Relaxed structures: GaAl5As6

A uniaxial stress strained GaAl5As6 along [010]. Positive strain is tensile. Indices refer to the conventional cell of the ordered crystal (Pmm2). On the cubic axes of the simpler crystal in which Al and Ga aren't told apart, [010] is of the type <110>. The atoms and the rest of the lattice relaxed, so that the only stress is the imposed one.

GaAl5As6 (Pmm2), -1% uniaxial strain along [010], relaxed in PBEsol (VASP):
{"group": "Pmm2", "cell": {"a": 4.018, "b": 11.937, "c": 5.698}, "sites": [["Al", "1a", 0, 0, 0.0009], ["Al", "2g", 0, 0.3336, 0.0007], ["Al", "2h", 0.5, 0.1669, 0.5009], ["As", "1b", 0, 0.5, 0.7486], ["As", "1c", 0.5, 0, 0.2494], ["As", "2g", 0, 0.1667, 0.7496], ["As", "2h", 0.5, 0.3336, 0.2492], ["Ga", "1d", 0.5, 0.5, 0.5005]]}

GaAl5As6 (Pmm2), +1% uniaxial strain along [010], relaxed in PBEsol (VASP):
{"group": "Pmm2", "cell": {"a": 4.016, "b": 12.178, "c": 5.643}, "sites": [["Al", "1a", 0, 0, 0.9994], ["Al", "2g", 0, 0.3336, 0.9991], ["Al", "2h", 0.5, 0.1669, 0.4993], ["As", "1b", 0, 0.5, 0.7503], ["As", "1c", 0.5, 0, 0.2511], ["As", "2g", 0, 0.1667, 0.7511], ["As", "2h", 0.5, 0.3337, 0.2505], ["Ga", "1d", 0.5, 0.5, 0.4991]]}

GaAl5As6 (Pmm2), +2% uniaxial strain along [010], relaxed in PBEsol (VASP):
{"group": "Pmm2", "cell": {"a": 4.016, "b": 12.298, "c": 5.614}, "sites": [["Al", "1a", 0, 0, 0.9986], ["Al", "2g", 0, 0.3336, 0.9983], ["Al", "2h", 0.5, 0.167, 0.4985], ["As", "1b", 0, 0.5, 0.7512], ["As", "1c", 0.5, 0, 0.2519], ["As", "2g", 0, 0.1667, 0.7519], ["As", "2h", 0.5, 0.3337, 0.2512], ["Ga", "1d", 0.5, 0.5, 0.4985]]}

GaAl5As6 (Pmm2), +2% uniaxial strain along [010], other dimensions held, relaxed in PBEsol (VASP):
{"group": "Pmm2", "cell": {"a": 4.017, "b": 12.298, "c": 5.671}, "sites": [["Al", "1a", 0, 0, 0.9987], ["Al", "2g", 0, 0.3336, 0.9984], ["Al", "2h", 0.5, 0.1669, 0.4987], ["As", "1b", 0, 0.5, 0.751], ["As", "1c", 0.5, 0, 0.2517], ["As", "2g", 0, 0.1667, 0.7518], ["As", "2h", 0.5, 0.3337, 0.2511], ["Ga", "1d", 0.5, 0.5, 0.4985]]}
